Relaxed structures: NbMnSi

In NbMnSi, every Mn atom was replaced by Cr, W or Re. Each began in the structure of NbMnSi, and the atoms and the lattice relaxed within its symmetry.

NbWSi (P-62m), held on the lattice of NbMnSi, relaxed in PBEsol (VASP):
{"group": "P-62m", "cell": {"a": 6.367, "c": 3.434}, "sites": [["Nb", "3g", 0, 0.589, 0.5], ["Si", "1b", 0, 0, 0.5], ["Si", "2c", "1/3", "2/3", 0], ["W", "3f", 0, 0.2543, 0]]}
